Relaxed structures: SnCdO2

Biaxial strain was applied to SnCdO2 in the (010) plane. Positive strain is tensile. Indices refer to the conventional cell of the ordered crystal (Cm). The atoms and the rest of the lattice relaxed, so that the only stress is the imposed one.

SnCdO2 (Cm), -0.5% biaxial strain in the (010) plane, relaxed in rev-vdW-DF2 (VASP):
{"group": "Cm", "cell": {"a": 4.726, "b": 4.653, "c": 11.31, "beta": 93.39}, "sites": [["Cd", "2a", 0.3728, 0, 0.7814], ["Cd", "2a", 0.4067, 0.5, 0.9898], ["O", "2a", 0.3752, 0.5, 0.7803], ["O", "2a", 0.3803, 0, 0.3181], ["O", "2a", 0.3828, 0.5, 0.4522], ["O", "2a", 0.4037, 0, 0.9913], ["Sn", "2a", 0.3243, 0.5, 0.2603], ["Sn", "2a", 0.4372, 0, 0.5098]]}

SnCdO2 (Cm), -1% biaxial strain in the (010) plane, relaxed in rev-vdW-DF2 (VASP):
{"group": "Cm", "cell": {"a": 4.702, "b": 4.67, "c": 11.253, "beta": 93.39}, "sites": [["Cd", "2a", 0.3727, 0, 0.7811], ["Cd", "2a", 0.407, 0.5, 0.99], ["O", "2a", 0.3751, 0.5, 0.7798], ["O", "2a", 0.3794, 0, 0.3178], ["O", "2a", 0.3838, 0.5, 0.4525], ["O", "2a", 0.404, 0, 0.9917], ["Sn", "2a", 0.3266, 0.5, 0.2599], ["Sn", "2a", 0.4346, 0, 0.5102]]}

SnCdO2 (Cm), -1.5% biaxial strain in the (010) plane, relaxed in rev-vdW-DF2 (VASP):
{"group": "Cm", "cell": {"a": 4.678, "b": 4.688, "c": 11.197, "beta": 93.39}, "sites": [["Cd", "2a", 0.0932, 0, 0.0098], ["Cd", "2a", 0.1277, 0.5, 0.2191], ["O", "2a", 0.0961, 0.5, 0.0078], ["O", "2a", 0.115, 0, 0.5471], ["O", "2a", 0.1212, 0.5, 0.6826], ["O", "2a", 0.1254, 0, 0.2207], ["Sn", "2a", 0.0679, 0.5, 0.4894], ["Sn", "2a", 0.1705, 0, 0.7405]]}

SnCdO2 (Cm), -1.5% biaxial strain in the (010) plane, other dimensions held, relaxed in rev-vdW-DF2 (VASP):
{"group": "Cm", "cell": {"a": 4.678, "b": 4.636, "c": 11.197, "beta": 93.39}, "sites": [["Cd", "2a", 0.3723, 0, 0.7805], ["Cd", "2a", 0.4077, 0.5, 0.9906], ["O", "2a", 0.3748, 0.5, 0.7791], ["O", "2a", 0.3784, 0, 0.3176], ["O", "2a", 0.3845, 0.5, 0.4527], ["O", "2a", 0.4046, 0, 0.9925], ["Sn", "2a", 0.3274, 0.5, 0.259], ["Sn", "2a", 0.4333, 0, 0.5111]]}
